Relaxed structures: Hf3Ni4Si4

In Hf3Ni4Si4, one Hf atom in 9 (6-fold site) was replaced by Y or Zr. All runs used one cell of 33 atoms, in which the atoms and the lattice relaxed.

Hf3Ni4Si4 (Immm), relaxed in r2SCAN+rVV10:
{"group": "Immm", "cell": {"a": 3.818, "b": 6.312, "c": 12.542}, "sites": [["Hf", "2a", 0, 0, 0], ["Hf", "4j", 0, 0.5, 0.1265], ["Ni", "8l", 0, 0.3009, 0.3238], ["Si", "4h", 0, 0.1947, 0.5], ["Si", "4i", 0, 0, 0.2141]]}

Hf3Ni4Si4 (Immm), relaxed in HSE06:
{"group": "Immm", "cell": {"a": 3.831, "b": 6.33, "c": 12.585}, "sites": [["Hf", "2a", 0, 0, 0], ["Hf", "4j", 0, 0.5, 0.1269], ["Ni", "8l", 0, 0.3005, 0.3236], ["Si", "4h", 0, 0.1944, 0.5], ["Si", "4i", 0, 0, 0.2142]]}

Y substituting for Hf (6-fold site) in Hf3Ni4Si4 (Immm), 1 in 9, relaxed in r2SCAN:
{"group": "C2/m", "cell": {"a": 7.447, "b": 12.618, "c": 9.977, "beta": 98.76}, "sites": [["Hf", "4h", 0, 0.1277, 0.5], ["Hf", "4i", 0.1643, 0.5, 0.6658], ["Hf", "8j", 0.1681, 0.3739, 0.1686], ["Ni", "8j", 0.0333, 0.1777, 0.2339], ["Ni", "8j", 0.1328, 0.3233, 0.4336], ["Ni", "8j", 0.2004, 0.3235, 0.8993], ["Si", "4g", 0, 0.2196, 0], ["Si", "4i", 0.0372, 0, 0.7258], ["Si", "4i", 0.1246, 0.5, 0.9344], ["Si", "4i", 0.2041, 0.5, 0.4003], ["Si", "8j", 0.1671, 0.2864, 0.6664], ["Y", "2a", 0, 0, 0]]}

Y substituting for Hf (6-fold site) in Hf3Ni4Si4 (Immm), 1 in 9, relaxed in PBEsol:
{"group": "C2/m", "cell": {"a": 7.414, "b": 12.57, "c": 9.936, "beta": 98.72}, "sites": [["Hf", "4h", 0, 0.1271, 0.5], ["Hf", "4i", 0.1646, 0.5, 0.6659], ["Hf", "8j", 0.1681, 0.3743, 0.1684], ["Ni", "8j", 0.0334, 0.1776, 0.2338], ["Ni", "8j", 0.1326, 0.3235, 0.4336], ["Ni", "8j", 0.2006, 0.3236, 0.8992], ["Si", "4g", 0, 0.2193, 0], ["Si", "4i", 0.0365, 0, 0.7265], ["Si", "4i", 0.1254, 0.5, 0.9341], ["Si", "4i", 0.2037, 0.5, 0.4003], ["Si", "8j", 0.1672, 0.2862, 0.6664], ["Y", "2a", 0, 0, 0]]}

Y substituting for Hf (6-fold site) in Hf3Ni4Si4 (Immm), 1 in 9, relaxed in r2SCAN+rVV10:
{"group": "C2/m", "cell": {"a": 7.426, "b": 12.588, "c": 9.951, "beta": 98.73}, "sites": [["Hf", "4h", 0, 0.1276, 0.5], ["Hf", "4i", 0.1644, 0.5, 0.6658], ["Hf", "8j", 0.1681, 0.3739, 0.1686], ["Ni", "8j", 0.0333, 0.1778, 0.2339], ["Ni", "8j", 0.1328, 0.3233, 0.4336], ["Ni", "8j", 0.2005, 0.3235, 0.8992], ["Si", "4g", 0, 0.2195, 0], ["Si", "4i", 0.037, 0, 0.7259], ["Si", "4i", 0.1248, 0.5, 0.9343], ["Si", "4i", 0.2041, 0.5, 0.4003], ["Si", "8j", 0.1671, 0.2865, 0.6664], ["Y", "2a", 0, 0, 0]]}

Y substituting for Hf (6-fold site) in Hf3Ni4Si4 (Immm), 1 in 9, relaxed in HSE06:
{"group": "C2/m", "cell": {"a": 7.447, "b": 12.63, "c": 9.98, "beta": 98.69}, "sites": [["Hf", "4h", 0, 0.1282, 0.5], ["Hf", "4i", 0.1641, 0.5, 0.6658], ["Hf", "8j", 0.1682, 0.3735, 0.1685], ["Ni", "8j", 0.0333, 0.1779, 0.2341], ["Ni", "8j", 0.1331, 0.3231, 0.4335], ["Ni", "8j", 0.2, 0.3232, 0.8994], ["Si", "4g", 0, 0.2196, 0], ["Si", "4i", 0.0372, 0, 0.726], ["Si", "4i", 0.125, 0.5, 0.9346], ["Si", "4i", 0.2045, 0.5, 0.4003], ["Si", "8j", 0.167, 0.2865, 0.6665], ["Y", "2a", 0, 0, 0]]}

Zr substituting for Hf (6-fold site) in Hf3Ni4Si4 (Immm), 1 in 9, relaxed in r2SCAN:
{"group": "C2/m", "cell": {"a": 7.404, "b": 12.579, "c": 9.939, "beta": 98.49}, "sites": [["Hf", "4h", 0, 0.1267, 0.5], ["Hf", "4i", 0.1668, 0.5, 0.6668], ["Hf", "8j", 0.1667, 0.3734, 0.167], ["Ni", "8j", 0.0338, 0.1765, 0.2332], ["Ni", "8j", 0.1327, 0.3237, 0.4336], ["Ni", "8j", 0.2006, 0.3237, 0.8996], ["Si", "4g", 0, 0.2148, 0], ["Si", "4i", 0.0373, 0, 0.7307], ["Si", "4i", 0.1287, 0.5, 0.9351], ["Si", "4i", 0.2036, 0.5, 0.3984], ["Si", "8j", 0.1667, 0.2859, 0.6666], ["Zr", "2a", 0, 0, 0]]}

Zr substituting for Hf (6-fold site) in Hf3Ni4Si4 (Immm), 1 in 9, relaxed in PBEsol:
{"group": "C2/m", "cell": {"a": 7.376, "b": 12.536, "c": 9.902, "beta": 98.46}, "sites": [["Hf", "4h", 0, 0.1262, 0.5], ["Hf", "4i", 0.1668, 0.5, 0.6668], ["Hf", "8j", 0.1667, 0.3739, 0.167], ["Ni", "8j", 0.0339, 0.1763, 0.2331], ["Ni", "8j", 0.1326, 0.3238, 0.4337], ["Ni", "8j", 0.2008, 0.3239, 0.8996], ["Si", "4g", 0, 0.2149, 0], ["Si", "4i", 0.0368, 0, 0.7312], ["Si", "4i", 0.1293, 0.5, 0.9349], ["Si", "4i", 0.2032, 0.5, 0.3986], ["Si", "8j", 0.1667, 0.2857, 0.6666], ["Zr", "2a", 0, 0, 0]]}

Zr substituting for Hf (6-fold site) in Hf3Ni4Si4 (Immm), 1 in 9, relaxed in r2SCAN+rVV10:
{"group": "C2/m", "cell": {"a": 7.385, "b": 12.55, "c": 9.914, "beta": 98.47}, "sites": [["Hf", "4h", 0, 0.1266, 0.5], ["Hf", "4i", 0.1668, 0.5, 0.6668], ["Hf", "8j", 0.1667, 0.3734, 0.167], ["Ni", "8j", 0.0338, 0.1765, 0.2332], ["Ni", "8j", 0.1327, 0.3237, 0.4336], ["Ni", "8j", 0.2006, 0.3237, 0.8996], ["Si", "4g", 0, 0.2148, 0], ["Si", "4i", 0.0372, 0, 0.7308], ["Si", "4i", 0.1288, 0.5, 0.9351], ["Si", "4i", 0.2035, 0.5, 0.3985], ["Si", "8j", 0.1667, 0.286, 0.6666], ["Zr", "2a", 0, 0, 0]]}

Zr substituting for Hf (6-fold site) in Hf3Ni4Si4 (Immm), 1 in 9, relaxed in HSE06:
{"group": "C2/m", "cell": {"a": 7.405, "b": 12.589, "c": 9.943, "beta": 98.43}, "sites": [["Hf", "4h", 0, 0.127, 0.5], ["Hf", "4i", 0.1669, 0.5, 0.6668], ["Hf", "8j", 0.1666, 0.3731, 0.1669], ["Ni", "8j", 0.0334, 0.1766, 0.2332], ["Ni", "8j", 0.133, 0.3235, 0.4335], ["Ni", "8j", 0.2003, 0.3235, 0.8998], ["Si", "4g", 0, 0.2145, 0], ["Si", "4i", 0.0374, 0, 0.7311], ["Si", "4i", 0.129, 0.5, 0.9353], ["Si", "4i", 0.2037, 0.5, 0.3983], ["Si", "8j", 0.1668, 0.2859, 0.6666], ["Zr", "2a", 0, 0, 0]]}
